Relaxed structures: TaN

Films of TaN with (10-10) faces were cut to different thicknesses. Each has the bulk's composition, and bare surfaces. The in-plane lattice was held at the bulk's, and all atoms relaxed.

The (10-10) surface of TaN (P-62m), 6.0 Å film, relaxed in PBE (VASP):
8
Lattice="5.2304 0 0 0 2.9241 0 0 0 17.5297" pbc="T T F"
Ta 2.558 0 6.482
N 0.637 0 6.612
Ta 0.03 1.462 7.972
N 3.594 0 8.19
N 0.979 0 9.339
Ta 2.645 1.462 9.557
N 3.253 0 10.918
Ta 5.173 0 11.048

The (10-10) surface of TaN (P-62m), 10.6 Å film, relaxed in PBE (VASP):
14
Lattice="5.2304 0 0 0 2.9241 0 0 0 22.0594" pbc="T T F"
Ta 2.544 0 6.512
N 0.619 0 6.586
Ta 0.041 1.462 7.962
N 3.613 0 8.229
N 1.027 0 9.279
Ta 2.616 1.462 9.519
N 3.184 0 11.03
Ta 5.229 0 11.03
Ta 2.616 1.462 12.54
N 1.027 0 12.78
N 3.613 0 13.83
Ta 0.041 1.462 14.097
N 0.619 0 15.474
Ta 2.544 0 15.547

The (10-10) surface of TaN (P-62m), 15.1 Å film, relaxed in PBE (VASP):
20
Lattice="5.2304 0 0 0 2.9241 0 0 0 26.5891" pbc="T T F"
Ta 2.536 0 6.511
N 0.611 0 6.588
Ta 0.034 1.462 7.965
N 3.61 0 8.229
N 1.023 0 9.282
Ta 2.612 1.462 9.512
Ta 0.004 0 11.037
N 3.185 0 11.024
Ta 2.628 1.462 12.534
N 1.038 0 12.81
N 3.654 0 13.779
Ta 0.013 1.462 14.055
N 0.57 0 15.565
Ta 2.619 0 15.552
Ta 5.227 1.462 17.077
N 3.638 0 17.307
N 0.994 0 18.36
Ta 2.649 1.462 18.624
N 3.226 0 20.001
Ta 5.151 0 20.078
